Relaxed structures: GaVC2

Biaxial strain was applied to GaVC2 in the (001) plane. Positive strain is tensile. Indices refer to the conventional cell of the ordered crystal (Cm). The atoms and the rest of the lattice relaxed, so that the only stress is the imposed one.

GaVC2 (Cm), +1.5% biaxial strain in the (001) plane, relaxed in PBEsol:
{"group": "Cm", "cell": {"a": 26.341, "b": 3.327, "c": 5.491, "beta": 93.77}, "sites": [["C", "2a", 0.004, 0.5, 0.485], ["C", "2a", 0.099, 0.5, 0.1869], ["C", "2a", 0.104, 0, 0.7144], ["C", "2a", 0.1993, 0, 0.0624], ["C", "2a", 0.2065, 0.5, 0.5623], ["C", "2a", 0.2933, 0.5, 0.9311], ["C", "2a", 0.2964, 0, 0.4331], ["C", "2a", 0.3992, 0.5, 0.2867], ["C", "2a", 0.4012, 0, 0.8166], ["C", "2a", 0.4995, 0.5, 0.0178], ["Ga", "2a", 0.0265, 0, 0.6677], ["Ga", "2a", 0.128, 0.5, 0.5476], ["Ga", "2a", 0.3224, 0.5, 0.2788], ["Ga", "2a", 0.3226, 0, 0.7848], ["Ga", "2a", 0.4256, 0, 0.4654], ["V", "2a", 0.0239, 0.5, 0.1709], ["V", "2a", 0.1225, 0, 0.0395], ["V", "2a", 0.2244, 0.5, 0.9103], ["V", "2a", 0.2275, 0, 0.4076], ["V", "2a", 0.4243, 0.5, 0.9809]]}

GaVC2 (Cm), +3% biaxial strain in the (001) plane, relaxed in PBEsol:
{"group": "Cm", "cell": {"a": 26.731, "b": 3.377, "c": 5.413, "beta": 93.86}, "sites": [["C", "2a", 0.001, 0, 0.9831], ["C", "2a", 0.0993, 0.5, 0.1777], ["C", "2a", 0.1011, 0, 0.7094], ["C", "2a", 0.2039, 0.5, 0.5667], ["C", "2a", 0.2071, 0, 0.0678], ["C", "2a", 0.2936, 0, 0.4397], ["C", "2a", 0.3007, 0.5, 0.9394], ["C", "2a", 0.396, 0.5, 0.2897], ["C", "2a", 0.4014, 0, 0.8188], ["C", "2a", 0.4962, 0, 0.5173], ["Ga", "2a", 0.0742, 0.5, 0.5331], ["Ga", "2a", 0.1773, 0, 0.7153], ["Ga", "2a", 0.1775, 0.5, 0.2097], ["Ga", "2a", 0.3714, 0, 0.4531], ["Ga", "2a", 0.473, 0.5, 0.3375], ["V", "2a", 0.0757, 0, 0.0179], ["V", "2a", 0.2722, 0.5, 0.5904], ["V", "2a", 0.2753, 0, 0.0875], ["V", "2a", 0.3771, 0.5, 0.9607], ["V", "2a", 0.4761, 0, 0.8351]]}

GaVC2 (Cm), +4.5% biaxial strain in the (001) plane, relaxed in PBEsol:
{"group": "Cm", "cell": {"a": 27.12, "b": 3.426, "c": 5.334, "beta": 93.97}, "sites": [["C", "2a", 0.0013, 0, 0.9838], ["C", "2a", 0.0997, 0.5, 0.1719], ["C", "2a", 0.1013, 0, 0.7058], ["C", "2a", 0.2043, 0.5, 0.5674], ["C", "2a", 0.2075, 0, 0.0674], ["C", "2a", 0.2936, 0, 0.4413], ["C", "2a", 0.3006, 0.5, 0.9409], ["C", "2a", 0.3961, 0.5, 0.2939], ["C", "2a", 0.4017, 0, 0.8245], ["C", "2a", 0.4964, 0, 0.5193], ["Ga", "2a", 0.0739, 0.5, 0.5318], ["Ga", "2a", 0.1771, 0, 0.71], ["Ga", "2a", 0.1775, 0.5, 0.2049], ["Ga", "2a", 0.3709, 0, 0.4537], ["Ga", "2a", 0.4726, 0.5, 0.3424], ["V", "2a", 0.0757, 0, 0.0171], ["V", "2a", 0.2719, 0.5, 0.5879], ["V", "2a", 0.275, 0, 0.0846], ["V", "2a", 0.3767, 0.5, 0.9608], ["V", "2a", 0.4761, 0, 0.8409]]}

GaVC2 (Cm), +4.5% biaxial strain in the (001) plane, other dimensions held, relaxed in PBEsol:
{"group": "Cm", "cell": {"a": 27.12, "b": 3.426, "c": 5.571, "beta": 93.85}, "sites": [["C", "2a", 0.0008, 0, 0.9791], ["C", "2a", 0.0988, 0.5, 0.1782], ["C", "2a", 0.101, 0, 0.7143], ["C", "2a", 0.2045, 0.5, 0.5685], ["C", "2a", 0.2074, 0, 0.0694], ["C", "2a", 0.2931, 0, 0.4371], ["C", "2a", 0.3002, 0.5, 0.9376], ["C", "2a", 0.3958, 0.5, 0.284], ["C", "2a", 0.4011, 0, 0.8181], ["C", "2a", 0.4958, 0, 0.5183], ["Ga", "2a", 0.0745, 0.5, 0.5343], ["Ga", "2a", 0.1778, 0, 0.7206], ["Ga", "2a", 0.178, 0.5, 0.2147], ["Ga", "2a", 0.3718, 0, 0.4519], ["Ga", "2a", 0.4732, 0.5, 0.3348], ["V", "2a", 0.0756, 0, 0.0174], ["V", "2a", 0.2724, 0.5, 0.5909], ["V", "2a", 0.2752, 0, 0.0891], ["V", "2a", 0.377, 0.5, 0.9608], ["V", "2a", 0.476, 0, 0.8308]]}
